Relaxed structures: Zn2GaNO2

In Zn2GaNO2, every Ga atom was replaced by Sc or In. Each began in the structure of Zn2GaNO2, and the atoms and the lattice relaxed within its symmetry.

Zn2GaNO2 (Cmc21), relaxed in PBE0 (our DFT code):
{"group": "Cmc2_1", "cell": {"a": 9.634, "b": 5.606, "c": 5.233}, "sites": [["Ga", "4a", 0, 0.3445, 0.0063], ["N", "4a", 0, 0.344, 0.3672], ["O", "8b", 0.1598, 0.1733, 0.8893], ["Zn", "8b", 0.1612, 0.1709, 0.5001]]}

Zn2GaNO2 (Cmc21), relaxed in vdW-DF-cx (SIESTA):
{"group": "Cmc2_1", "cell": {"a": 9.663, "b": 5.635, "c": 5.258}, "sites": [["Ga", "4a", 0, 0.3439, 0.0061], ["N", "4a", 0, 0.3427, 0.3685], ["O", "8b", 0.1616, 0.1709, 0.8878], ["Zn", "8b", 0.161, 0.1708, 0.501]]}

Zn2ScNO2 (Cmc21), relaxed in PBEsol (our DFT code):
{"group": "Cmc2_1", "cell": {"a": 10.251, "b": 5.712, "c": 5.037}, "sites": [["N", "4a", 0, 0.3312, 0.6013], ["O", "8b", 0.1727, 0.1623, 0.1059], ["Sc", "4a", 0, 0.3188, 0.0162], ["Zn", "8b", 0.1633, 0.1774, 0.5092]]}

Zn2ScNO2 (Cmc21), relaxed in r2SCAN (our DFT code):
{"group": "Cmc2_1", "cell": {"a": 10.288, "b": 5.728, "c": 5.052}, "sites": [["N", "4a", 0, 0.33, 0.6008], ["O", "8b", 0.1728, 0.1625, 0.1064], ["Sc", "4a", 0, 0.3194, 0.0163], ["Zn", "8b", 0.1639, 0.1766, 0.509]]}

Zn2ScNO2 (Cmc21), relaxed in r2SCAN+rVV10 (our DFT code):
{"group": "Cmc2_1", "cell": {"a": 10.344, "b": 5.724, "c": 4.961}, "sites": [["N", "4a", 0, 0.329, 0.5959], ["O", "8b", 0.1731, 0.1631, 0.1027], ["Sc", "4a", 0, 0.3187, 0.0217], ["Zn", "8b", 0.1642, 0.1764, 0.5124]]}

Zn2ScNO2 (Cmc21), relaxed in PBE0 (our DFT code):
{"group": "Cmc2_1", "cell": {"a": 10.245, "b": 5.749, "c": 5.102}, "sites": [["N", "4a", 0, 0.3315, 0.6045], ["O", "8b", 0.1715, 0.1629, 0.1075], ["Sc", "4a", 0, 0.3214, 0.0133], ["Zn", "8b", 0.1639, 0.1759, 0.5076]]}

Zn2InNO2 (Cmc21), relaxed in HSE06 (our DFT code):
{"group": "Cmc2_1", "cell": {"a": 10.114, "b": 5.786, "c": 5.381}, "sites": [["In", "4a", 0, 0.3321, 0.9972], ["N", "4a", 0, 0.3182, 0.6063], ["O", "8b", 0.1733, 0.1612, 0.1217], ["Zn", "8b", 0.1654, 0.1688, 0.5004]]}

Zn2InNO2 (Cmc21), relaxed in r2SCAN+rVV10 (our DFT code):
{"group": "Cmc2_1", "cell": {"a": 10.098, "b": 5.745, "c": 5.346}, "sites": [["In", "4a", 0, 0.3297, 0.9986], ["N", "4a", 0, 0.3156, 0.6037], ["O", "8b", 0.1748, 0.16, 0.1226], ["Zn", "8b", 0.1659, 0.1691, 0.5002]]}

Zn2InNO2 (Cmc21), relaxed in PBE0 (our DFT code):
{"group": "Cmc2_1", "cell": {"a": 10.109, "b": 5.782, "c": 5.379}, "sites": [["In", "4a", 0, 0.332, 0.9972], ["N", "4a", 0, 0.3181, 0.6062], ["O", "8b", 0.1733, 0.1612, 0.1218], ["Zn", "8b", 0.1654, 0.1688, 0.5004]]}

Zn2InNO2 (Cmc21), relaxed in vdW-DF-cx (SIESTA):
{"group": "Cmc2_1", "cell": {"a": 10.189, "b": 5.803, "c": 5.385}, "sites": [["In", "4a", 0, 0.3293, 0.999], ["N", "4a", 0, 0.3147, 0.6023], ["O", "8b", 0.1758, 0.1584, 0.1229], ["Zn", "8b", 0.1659, 0.1696, 0.5003]]}

Zn2ScNO2 (Cmc21), held on the lattice of Zn2GaNO2, relaxed in HSE06 (our DFT code):
{"group": "Cmc2_1", "cell": {"a": 9.638, "b": 5.608, "c": 5.235}, "sites": [["N", "4a", 0, 0.3359, 0.3849], ["O", "8b", 0.1723, 0.1564, 0.8823], ["Sc", "4a", 0, 0.3219, 0.9966], ["Zn", "8b", 0.1634, 0.1753, 0.503]]}

Zn2ScNO2 (Cmc21), held on the lattice of Zn2GaNO2, relaxed in PBEsol (our DFT code):
{"group": "Cmc2_1", "cell": {"a": 9.6, "b": 5.582, "c": 5.229}, "sites": [["N", "4a", 0, 0.3367, 0.3846], ["O", "8b", 0.1733, 0.1544, 0.8814], ["Sc", "4a", 0, 0.3196, 0.9964], ["Zn", "8b", 0.1626, 0.1772, 0.5042]]}

Zn2ScNO2 (Cmc21), held on the lattice of Zn2GaNO2, relaxed in r2SCAN (our DFT code):
{"group": "Cmc2_1", "cell": {"a": 9.606, "b": 5.59, "c": 5.23}, "sites": [["N", "4a", 0, 0.3357, 0.3855], ["O", "8b", 0.1735, 0.1545, 0.8811], ["Sc", "4a", 0, 0.3203, 0.9964], ["Zn", "8b", 0.1631, 0.1761, 0.5041]]}

Zn2ScNO2 (Cmc21), held on the lattice of Zn2GaNO2, relaxed in r2SCAN+rVV10 (our DFT code):
{"group": "Cmc2_1", "cell": {"a": 9.579, "b": 5.576, "c": 5.217}, "sites": [["N", "4a", 0, 0.3357, 0.3852], ["O", "8b", 0.1738, 0.154, 0.8811], ["Sc", "4a", 0, 0.3197, 0.9958], ["Zn", "8b", 0.1632, 0.1763, 0.5045]]}

Zn2ScNO2 (Cmc21), held on the lattice of Zn2GaNO2, relaxed in PBE0 (our DFT code):
{"group": "Cmc2_1", "cell": {"a": 9.634, "b": 5.606, "c": 5.233}, "sites": [["N", "4a", 0, 0.3359, 0.3851], ["O", "8b", 0.1723, 0.1562, 0.8822], ["Sc", "4a", 0, 0.3218, 0.9967], ["Zn", "8b", 0.1634, 0.1754, 0.503]]}

Zn2ScNO2 (Cmc21), held on the lattice of Zn2GaNO2, relaxed in vdW-DF-cx (SIESTA):
{"group": "Cmc2_1", "cell": {"a": 9.662, "b": 5.635, "c": 5.258}, "sites": [["N", "4a", 0, 0.3388, 0.383], ["O", "8b", 0.1727, 0.1541, 0.8823], ["Sc", "4a", 0, 0.3199, 0.9962], ["Zn", "8b", 0.1621, 0.1776, 0.5043]]}
